Orthorhombic Ti2Ru3IrCo2 from first principles

Ti2Ru3IrCo2 was built from Ta2Ru3IrCo2 (Pmm2; itself made from TaCo3 by substitution) by replacing Ta by Ti.

Method
r2SCAN: meta-GGA DFT (VASP), gave the structure
PBEsol: plane-wave DFT (VASP), relaxed for itself
SevenNet-0: machine-learned potential, relaxed for itself

Computing times, on virtual CPUs of a shared Intel Xeon server
Method | k-points | One run
r2SCAN (VASP) | 10×10×5 | not given
r2SCAN (GPAW) | 10×10×5 | 25 min on 8 CPUs
PBEsol (VASP) | 10×10×5 | not given
SevenNet-0 | n/a | under 1 s on 1 CPU
One run is the wall time to compute the 8-atom cell from scratch, at fixed geometry with those k-points, plus any analysis of its bands, orbitals and charges, which differs between methods.

r2SCAN tends to overstate a metal's moments. The density of states is a broadened average over interpolated bands, and can be 20% or more from the value at the Fermi level itself. The spins were started parallel, and another order may lie lower.

Structure
Orthorhombic, Pmm2 (No. 25), with a = 3.762 Å, b = 3.879 Å, c = 7.418 Å
Co 1b (0, 1/2, 0.243), 1d (1/2, 1/2, 0.005)
Ru 1c (1/2, 0, 0.245), 1b (0, 1/2, 0.756), 1d (1/2, 1/2, 0.492)
Ti 1a (0, 0, 0.001), 1a (0, 0, 0.500)
Ir 1c (1/2, 0, 0.758)

Properties
Property | r2SCAN | PBEsol | SevenNet-0
Formation energy (eV/atom) | −0.311 | −0.308 | −0.313
Spin moment per atom (μB) | 0.53 | 0.02 | n/a
Volume per atom (Å³) | 13.53 | 12.94 | 13.50
Bulk modulus (GPa) | n/a | n/a | 213
Density of states at E_F (states/eV per atom) | 0.96 | 1.22 | n/a

It has no band gap in r2SCAN, and the states at the Fermi level are mainly Ru d and Co d.

Stability
At 0 K, SevenNet-0 finds no imaginary vibration in a supercell of 32 atoms.